Trigonal La2YGa6 from first principles

This crystal was modelled from UGa2 (P6/mmm) by replacing U by Ca, then replacing Ca by La, then replacing 33.3% of the La by Y in an ordered pattern.

We optimised the atoms and lattice with plane-wave r2SCAN in our DFT code, keeping the symmetry. For comparison we relaxed it with the hybrid HSE06 (our DFT code) and PBEsol (our DFT code).

Computing times, on virtual CPUs of a shared AMD EPYC server
Method | k-points | One run
r2SCAN (our DFT code) | 6×6×6 | 49 s on 1 CPU
r2SCAN (VASP) | 6×6×6 | not given
PBEsol (our DFT code) | 6×6×6 | 34 s on 1 CPU
HSE06 (our DFT code) | 6×6×6 | 44 s on 8 CPUs
One run is the wall time to compute the 9-atom cell from scratch, at fixed geometry with those k-points, plus any analysis of its bands, orbitals and charges, which differs between methods.

HSE06 tends to make a metal's bands too wide and its moments too large, so a GGA is often nearer to measurement. The density of states is a broadened average over interpolated bands, and can be 20% or more from the value at the Fermi level itself.

data_La2YGa6
_symmetry_space_group_name_H-M 'R-3m'
_symmetry_Int_Tables_number 166
_cell_length_a 7.377
_cell_length_b 7.377
_cell_length_c 13.127
_cell_angle_alpha 90
_cell_angle_beta 90
_cell_angle_gamma 120
loop_
_atom_site_label
_atom_site_fract_x
_atom_site_fract_y
_atom_site_fract_z
Ga1 0 0.3345 0.5
Y1 0 0 0
La1 0 0 0.3338

Formation energy (eV/atom): r2SCAN gives −0.799, HSE06 gives −0.794, PBEsol gives −0.713
Volume per atom (Å³): r2SCAN gives 22.92, HSE06 gives 23.01, PBEsol gives 22.15
Bulk modulus (GPa): r2SCAN gives 76, HSE06 gives 74, PBEsol gives 77
Density of states within 0.4 eV of E_F (states/eV per atom): r2SCAN gives 0.44, HSE06 gives 0.38, PBEsol gives 0.53
Shear modulus (GPa): r2SCAN gives 57, HSE06 gives 58, PBEsol gives 56

It has no band gap in r2SCAN, and the states at the Fermi level are mainly La d, Ga p and Y d. It has none in HSE06 either. The machine-learned potential SevenNet-0 disagrees on the shear modulus, giving 19 GPa. r2SCAN in the program GPAW has no result, as it didn't converge within the allowed steps. SCAN in the program GPAW has no result, as it didn't converge within the allowed steps.

At 0 K, PBEsol finds no imaginary vibration at the zone centre. Its r2SCAN energy of mixing from LaGa2 and YGa2 in the P6/mmm structure is +11 meV/atom.